Relaxed structures: VFe2Al

Biaxial strain was applied to VFe2Al in the (001) plane. Positive strain is tensile. The atoms and the rest of the lattice relaxed, so that the only stress is the imposed one.

VFe2Al (Fm-3m), relaxed in SCAN (VASP):
{"group": "Fm-3m", "cell": {"a": 5.64}, "sites": [["Al", "4a", 0, 0, 0], ["Fe", "8c", 0.25, 0.25, 0.25], ["V", "4b", 0, 0, 0.5]]}

VFe2Al (Fm-3m), -1% biaxial strain in the (001) plane, relaxed in r2SCAN (VASP):
{"group": "I4/mmm", "cell": {"a": 3.961, "c": 5.691}, "sites": [["Al", "2a", 0, 0, 0], ["Fe", "4d", 0, 0.5, 0.25], ["V", "2b", 0, 0, 0.5]]}

VFe2Al (Fm-3m), -1% biaxial strain in the (001) plane, relaxed in PBEsol (VASP):
{"group": "I4/mmm", "cell": {"a": 3.948, "c": 5.676}, "sites": [["Al", "2a", 0, 0, 0], ["Fe", "4d", 0, 0.5, 0.25], ["V", "2b", 0, 0, 0.5]]}

VFe2Al (Fm-3m), -1% biaxial strain in the (001) plane, relaxed in SCAN (VASP):
{"group": "I4/mmm", "cell": {"a": 3.948, "c": 5.667}, "sites": [["Al", "2a", 0, 0, 0], ["Fe", "4d", 0, 0.5, 0.25], ["V", "2b", 0, 0, 0.5]]}

VFe2Al (Fm-3m), -1% biaxial strain in the (001) plane, relaxed in LDA (CP2K):
{"group": "I4/mmm", "cell": {"a": 3.907, "c": 5.618}, "sites": [["Al", "2a", 0, 0, 0], ["Fe", "4d", 0, 0.5, 0.25], ["V", "2b", 0, 0, 0.5]]}

VFe2Al (Fm-3m), -0.5% biaxial strain in the (001) plane, relaxed in r2SCAN (VASP):
{"group": "I4/mmm", "cell": {"a": 3.981, "c": 5.674}, "sites": [["Al", "2a", 0, 0, 0], ["Fe", "4d", 0, 0.5, 0.25], ["V", "2b", 0, 0, 0.5]]}

VFe2Al (Fm-3m), -0.5% biaxial strain in the (001) plane, relaxed in PBEsol (VASP):
{"group": "I4/mmm", "cell": {"a": 3.968, "c": 5.658}, "sites": [["Al", "2a", 0, 0, 0], ["Fe", "4d", 0, 0.5, 0.25], ["V", "2b", 0, 0, 0.5]]}

VFe2Al (Fm-3m), -0.5% biaxial strain in the (001) plane, relaxed in SCAN (VASP):
{"group": "I4/mmm", "cell": {"a": 3.968, "c": 5.653}, "sites": [["Al", "2a", 0, 0, 0], ["Fe", "4d", 0, 0.5, 0.25], ["V", "2b", 0, 0, 0.5]]}

VFe2Al (Fm-3m), -0.5% biaxial strain in the (001) plane, relaxed in LDA (CP2K):
{"group": "I4/mmm", "cell": {"a": 3.927, "c": 5.599}, "sites": [["Al", "2a", 0, 0, 0], ["Fe", "4d", 0, 0.5, 0.25], ["V", "2b", 0, 0, 0.5]]}

VFe2Al (Fm-3m), +0.5% biaxial strain in the (001) plane, relaxed in r2SCAN (VASP):
{"group": "I4/mmm", "cell": {"a": 4.021, "c": 5.642}, "sites": [["Al", "2a", 0, 0, 0], ["Fe", "4d", 0, 0.5, 0.25], ["V", "2b", 0, 0, 0.5]]}

VFe2Al (Fm-3m), +0.5% biaxial strain in the (001) plane, relaxed in PBEsol (VASP):
{"group": "I4/mmm", "cell": {"a": 4.008, "c": 5.623}, "sites": [["Al", "2a", 0, 0, 0], ["Fe", "4d", 0, 0.5, 0.25], ["V", "2b", 0, 0, 0.5]]}

VFe2Al (Fm-3m), +0.5% biaxial strain in the (001) plane, relaxed in SCAN (VASP):
{"group": "I4/mmm", "cell": {"a": 4.008, "c": 5.627}, "sites": [["Al", "2a", 0, 0, 0], ["Fe", "4d", 0, 0.5, 0.25], ["V", "2b", 0, 0, 0.5]]}

VFe2Al (Fm-3m), +0.5% biaxial strain in the (001) plane, relaxed in LDA (CP2K):
{"group": "I4/mmm", "cell": {"a": 3.967, "c": 5.565}, "sites": [["Al", "2a", 0, 0, 0], ["Fe", "4d", 0, 0.5, 0.25], ["V", "2b", 0, 0, 0.5]]}

VFe2Al (Fm-3m), +1% biaxial strain in the (001) plane, relaxed in r2SCAN (VASP):
{"group": "I4/mmm", "cell": {"a": 4.041, "c": 5.627}, "sites": [["Al", "2a", 0, 0, 0], ["Fe", "4d", 0, 0.5, 0.25], ["V", "2b", 0, 0, 0.5]]}

VFe2Al (Fm-3m), +1% biaxial strain in the (001) plane, relaxed in PBEsol (VASP):
{"group": "I4/mmm", "cell": {"a": 4.028, "c": 5.606}, "sites": [["Al", "2a", 0, 0, 0], ["Fe", "4d", 0, 0.5, 0.25], ["V", "2b", 0, 0, 0.5]]}

VFe2Al (Fm-3m), +1% biaxial strain in the (001) plane, relaxed in SCAN (VASP):
{"group": "I4/mmm", "cell": {"a": 4.028, "c": 5.613}, "sites": [["Al", "2a", 0, 0, 0], ["Fe", "4d", 0, 0.5, 0.25], ["V", "2b", 0, 0, 0.5]]}

VFe2Al (Fm-3m), +1% biaxial strain in the (001) plane, relaxed in LDA (CP2K):
{"group": "I4/mmm", "cell": {"a": 3.986, "c": 5.548}, "sites": [["Al", "2a", 0, 0, 0], ["Fe", "4d", 0, 0.5, 0.25], ["V", "2b", 0, 0, 0.5]]}

VFe2Al (Fm-3m), +1% biaxial strain in the (001) plane, other dimensions held, relaxed in r2SCAN (VASP):
{"group": "I4/mmm", "cell": {"a": 4.041, "c": 5.658}, "sites": [["Al", "2a", 0, 0, 0], ["Fe", "4d", 0, 0.5, 0.25], ["V", "2b", 0, 0, 0.5]]}

VFe2Al (Fm-3m), +1% biaxial strain in the (001) plane, other dimensions held, relaxed in PBEsol (VASP):
{"group": "I4/mmm", "cell": {"a": 4.028, "c": 5.64}, "sites": [["Al", "2a", 0, 0, 0], ["Fe", "4d", 0, 0.5, 0.25], ["V", "2b", 0, 0, 0.5]]}

VFe2Al (Fm-3m), +1% biaxial strain in the (001) plane, other dimensions held, relaxed in SCAN (VASP):
{"group": "I4/mmm", "cell": {"a": 4.028, "c": 5.64}, "sites": [["Al", "2a", 0, 0, 0], ["Fe", "4d", 0, 0.5, 0.25], ["V", "2b", 0, 0, 0.5]]}

VFe2Al (Fm-3m), +1% biaxial strain in the (001) plane, other dimensions held, relaxed in LDA (CP2K):
{"group": "I4/mmm", "cell": {"a": 3.986, "c": 5.582}, "sites": [["Al", "2a", 0, 0, 0], ["Fe", "4d", 0, 0.5, 0.25], ["V", "2b", 0, 0, 0.5]]}
